Relaxed structures: SiP2O7

Biaxial strain was applied to SiP2O7 in the (0001) plane. Positive strain is tensile. Indices refer to the conventional cell of the ordered crystal (P63/m). The atoms and the rest of the lattice relaxed, so that the only stress is the imposed one.

SiP2O7 (P63/m), relaxed in PBEsol (VASP):
{"group": "P6_3/m", "cell": {"a": 4.739, "c": 12.053}, "sites": [["O", "2d", "1/3", "2/3", 0.75], ["O", "12i", 0.0638, 0.7346, 0.5861], ["P", "4f", "1/3", "2/3", 0.6198], ["Si", "2b", 0, 0, 0]]}

SiP2O7 (P63/m), relaxed in revTPSS (VASP):
{"group": "P6_3/m", "cell": {"a": 4.745, "c": 12.082}, "sites": [["O", "2d", "1/3", "2/3", 0.75], ["O", "12i", 0.0623, 0.7331, 0.5862], ["P", "4f", "1/3", "2/3", 0.6197], ["Si", "2b", 0, 0, 0]]}

SiP2O7 (P63/m), -2% biaxial strain in the (0001) plane, relaxed in PBEsol (VASP):
{"group": "P6_3/m", "cell": {"a": 4.644, "c": 12.124}, "sites": [["O", "2d", "1/3", "2/3", 0.75], ["O", "12i", 0.05, 0.7219, 0.5863], ["P", "4f", "1/3", "2/3", 0.6206], ["Si", "2b", 0, 0, 0]]}

SiP2O7 (P63/m), -2% biaxial strain in the (0001) plane, relaxed in revTPSS (VASP):
{"group": "P6_3/m", "cell": {"a": 4.65, "c": 12.151}, "sites": [["O", "2d", "1/3", "2/3", 0.75], ["O", "12i", 0.0486, 0.7204, 0.5864], ["P", "4f", "1/3", "2/3", 0.6205], ["Si", "2b", 0, 0, 0]]}

SiP2O7 (P63/m), -1% biaxial strain in the (0001) plane, relaxed in PBEsol (VASP):
{"group": "P6_3/m", "cell": {"a": 4.692, "c": 12.088}, "sites": [["O", "2d", "1/3", "2/3", 0.75], ["O", "12i", 0.0567, 0.7281, 0.5862], ["P", "4f", "1/3", "2/3", 0.6202], ["Si", "2b", 0, 0, 0]]}

SiP2O7 (P63/m), -1% biaxial strain in the (0001) plane, relaxed in revTPSS (VASP):
{"group": "P6_3/m", "cell": {"a": 4.698, "c": 12.116}, "sites": [["O", "2d", "1/3", "2/3", 0.75], ["O", "12i", 0.0553, 0.7266, 0.5863], ["P", "4f", "1/3", "2/3", 0.6201], ["Si", "2b", 0, 0, 0]]}

SiP2O7 (P63/m), +1% biaxial strain in the (0001) plane, relaxed in PBEsol (VASP):
{"group": "P6_3/m", "cell": {"a": 4.786, "c": 12.02}, "sites": [["O", "2d", "1/3", "2/3", 0.75], ["O", "12i", 0.0712, 0.7415, 0.586], ["P", "4f", "1/3", "2/3", 0.6195], ["Si", "2b", 0, 0, 0]]}

SiP2O7 (P63/m), +1% biaxial strain in the (0001) plane, relaxed in revTPSS (VASP):
{"group": "P6_3/m", "cell": {"a": 4.793, "c": 12.05}, "sites": [["O", "2d", "1/3", "2/3", 0.75], ["O", "12i", 0.0697, 0.7399, 0.5861], ["P", "4f", "1/3", "2/3", 0.6194], ["Si", "2b", 0, 0, 0]]}

SiP2O7 (P63/m), +2% biaxial strain in the (0001) plane, relaxed in PBEsol (VASP):
{"group": "P6_3/m", "cell": {"a": 4.834, "c": 11.988}, "sites": [["O", "2d", "1/3", "2/3", 0.75], ["O", "12i", 0.0789, 0.7488, 0.5859], ["P", "4f", "1/3", "2/3", 0.6191], ["Si", "2b", 0, 0, 0]]}

SiP2O7 (P63/m), +2% biaxial strain in the (0001) plane, relaxed in revTPSS (VASP):
{"group": "P6_3/m", "cell": {"a": 4.84, "c": 12.02}, "sites": [["O", "2d", "1/3", "2/3", 0.75], ["O", "12i", 0.0774, 0.7472, 0.586], ["P", "4f", "1/3", "2/3", 0.619], ["Si", "2b", 0, 0, 0]]}

SiP2O7 (P63/m), +2% biaxial strain in the (0001) plane, other dimensions held, relaxed in PBEsol (VASP):
{"group": "P6_3/m", "cell": {"a": 4.834, "c": 12.053}, "sites": [["O", "2d", "1/3", "2/3", 0.75], ["O", "12i", 0.0797, 0.7495, 0.5859], ["P", "4f", "1/3", "2/3", 0.6194], ["Si", "2b", 0, 0, 0]]}

SiP2O7 (P63/m), +2% biaxial strain in the (0001) plane, other dimensions held, relaxed in revTPSS (VASP):
{"group": "P6_3/m", "cell": {"a": 4.84, "c": 12.082}, "sites": [["O", "2d", "1/3", "2/3", 0.75], ["O", "12i", 0.0781, 0.7479, 0.586], ["P", "4f", "1/3", "2/3", 0.6193], ["Si", "2b", 0, 0, 0]]}
